Relaxed structures: Pb5S4Se

The amount of P in Pb5S4Se was varied, by putting it in place of one S atom (site 2 of 2) in cells of 20 and 10 atoms. In each cell the atoms and the lattice relaxed.

Pb5S4Se (Immm), relaxed in r2SCAN (VASP):
{"group": "Immm", "cell": {"a": 4.252, "b": 6.022, "c": 21.271}, "sites": [["Pb", "2c", 0, 0, 0.5], ["Pb", "4i", 0, 0, 0.1041], ["Pb", "4i", 0, 0, 0.3011], ["S", "4j", 0, 0.5, 0.1003], ["S", "4j", 0, 0.5, 0.2982], ["Se", "2b", 0, 0.5, 0.5]]}

Pb5S4Se (Immm), relaxed in LDA (SIESTA):
{"group": "Immm", "cell": {"a": 4.185, "b": 5.924, "c": 20.923}, "sites": [["Pb", "2c", 0, 0, 0.5], ["Pb", "4i", 0, 0, 0.1044], ["Pb", "4i", 0, 0, 0.3013], ["S", "4j", 0, 0.5, 0.1], ["S", "4j", 0, 0.5, 0.2977], ["Se", "2b", 0, 0.5, 0.5]]}

P substituting for S (site 2 of 2) in Pb5S4Se (Immm), 12.5% P, relaxed in r2SCAN (VASP):
20
Lattice="4.2222 5.9928 0 4.2139 -5.9869 0 2.1111 2.9964 -10.6474" pbc="T T T"
Pb 4.205 0.011 -10.615
Se 4.22 2.998 -10.625
Pb 4.235 5.985 -10.615
S 6.331 5.994 -8.588
S 6.327 0.004 -8.52
Pb 2.12 2.984 -8.43
Pb 6.32 3.011 -8.43
S 4.22 2.998 -6.365
Pb 4.257 0.001 -6.341
Pb 8.397 0.007 -6.341
S 8.438 3.001 -6.338
S 2.109 0.001 -4.302
P 6.327 0.004 -4.299
Pb 6.316 -2.924 -4.229
Pb 6.338 2.933 -4.229
Pb 4.245 0.003 -2.276
Pb 8.409 0.006 -2.276
S 4.216 -2.992 -2.163
S 4.22 2.998 -2.122
Se 6.327 0.004 -0.018

P substituting for S (site 2 of 2) in Pb5S4Se (Immm), 12.5% P, relaxed in PBEsol (GPAW):
20
Lattice="4.1724 5.9201 0 4.1436 -5.8998 0 2.0862 2.9601 -10.5051" pbc="T T T"
Pb 4.152 0.018 -10.481
Se 4.165 2.965 -10.49
Pb 4.179 5.912 -10.481
S 6.251 5.925 -8.452
S 6.237 0.015 -8.41
Pb 2.093 2.947 -8.319
Pb 6.238 2.984 -8.319
Pb 4.189 0.007 -6.268
Pb 8.285 0.024 -6.268
S 4.165 2.965 -6.263
S 8.323 2.975 -6.256
Pb 6.227 -2.877 -4.177
S 2.079 0.005 -4.247
P 6.237 0.015 -4.243
Pb 6.247 2.908 -4.177
Pb 4.181 0.009 -2.249
Pb 8.293 0.022 -2.249
S 4.151 -2.945 -2.107
S 4.165 2.965 -2.089
Se 6.237 0.015 -0.011

P substituting for S (site 2 of 2) in Pb5S4Se (Immm), 12.5% P, relaxed in PBE (VASP):
20
Lattice="4.2451 6.0217 0 4.2268 -6.0089 0 2.1225 3.0109 -10.6826" pbc="T T T"
Pb 4.225 0.013 -10.655
Se 4.241 3.014 -10.664
Pb 4.256 6.015 -10.655
S 6.363 6.025 -8.599
S 6.354 0.01 -8.549
Pb 2.13 2.999 -8.457
Pb 6.351 3.029 -8.457
Pb 4.272 0.006 -6.373
Pb 8.436 0.014 -6.373
S 4.241 3.014 -6.379
S 8.476 3.02 -6.365
S 2.118 0.003 -4.317
P 6.354 0.01 -4.315
Pb 6.343 -2.938 -4.243
Pb 6.364 2.958 -4.243
Pb 4.261 0.006 -2.282
Pb 8.447 0.013 -2.282
S 4.231 -3.001 -2.155
S 4.241 3.014 -2.131
Se 6.354 0.01 -0.011

P substituting for S (site 2 of 2) in Pb5S4Se (Immm), 12.5% P, relaxed in LDA (SIESTA):
20
Lattice="4.1683 5.9097 0 4.1362 -5.8871 0 2.0842 2.9549 -10.4751" pbc="T T T"
Pb 4.148 0.018 -10.459
Se 4.16 2.961 -10.463
Pb 4.173 5.903 -10.459
S 6.228 0.017 -8.387
S 6.244 5.915 -8.413
Pb 2.089 2.944 -8.291
Pb 6.232 2.977 -8.291
Pb 4.181 0.009 -6.266
Pb 8.276 0.025 -6.266
S 4.16 2.961 -6.237
S 8.313 2.972 -6.237
Pb 6.219 -2.882 -4.162
S 2.076 0.006 -4.239
P 6.228 0.017 -4.235
Pb 6.238 2.916 -4.162
Pb 4.174 0.011 -2.24
Pb 8.283 0.023 -2.24
S 4.144 -2.938 -2.09
S 4.16 2.961 -2.082
Se 6.228 0.017 -0.006

P substituting for S (site 2 of 2) in Pb5S4Se (Immm), 25% P, relaxed in r2SCAN (VASP):
10
Lattice="-4.2132 0 0 0 5.9365 0 2.1066 -2.9682 -10.6651" pbc="T T T"
Pb 0 0 -10.61
Se 0 2.968 -10.636
S -2.107 0 -8.602
Pb -2.107 2.968 -8.463
Pb 0 0 -6.308
S 0 2.968 -6.336
P -2.107 0 -4.304
Pb -2.107 2.968 -4.229
Pb 0 0 -2.312
S 0 2.968 -2.19

P substituting for S (site 2 of 2) in Pb5S4Se (Immm), 25% P, relaxed in PBEsol (GPAW):
10
Lattice="-4.1576 0 0 0 5.862 0 2.0788 -2.931 -10.5034" pbc="T T T"
Pb 0 0 -10.461
Se 0 2.931 -10.49
S -2.079 0 -8.452
Pb -2.079 2.931 -8.33
Pb 0 0 -6.231
S 0 2.931 -6.242
P -2.079 0 -4.241
Pb -2.079 2.931 -4.168
Pb 0 0 -2.281
S 0 2.931 -2.125

P substituting for S (site 2 of 2) in Pb5S4Se (Immm), 25% P, relaxed in PBE (VASP):
10
Lattice="-4.2351 0 0 0 5.9639 0 2.1175 -2.982 -10.699" pbc="T T T"
Se 0 2.982 -10.678
Pb 0 0 -10.648
S -2.118 0 -8.618
Pb -2.118 2.982 -8.483
S 0 2.982 -6.362
Pb 0 0 -6.344
P -2.118 0 -4.32
Pb -2.118 2.982 -4.241
Pb 0 0 -2.318
S 0 2.982 -2.18

P substituting for S (site 2 of 2) in Pb5S4Se (Immm), 25% P, relaxed in LDA (SIESTA):
10
Lattice="-4.1519 0 0 0 5.8564 0 2.076 -2.9282 -10.468" pbc="T T T"
Se 0 2.928 -10.456
Pb 0 0 -10.441
S -2.076 0 -8.408
Pb -2.076 2.928 -8.294
Pb 0 0 -6.235
S 0 2.928 -6.218
P -2.076 0 -4.23
Pb -2.076 2.928 -4.154
Pb 0 0 -2.269
S 0 2.928 -2.102
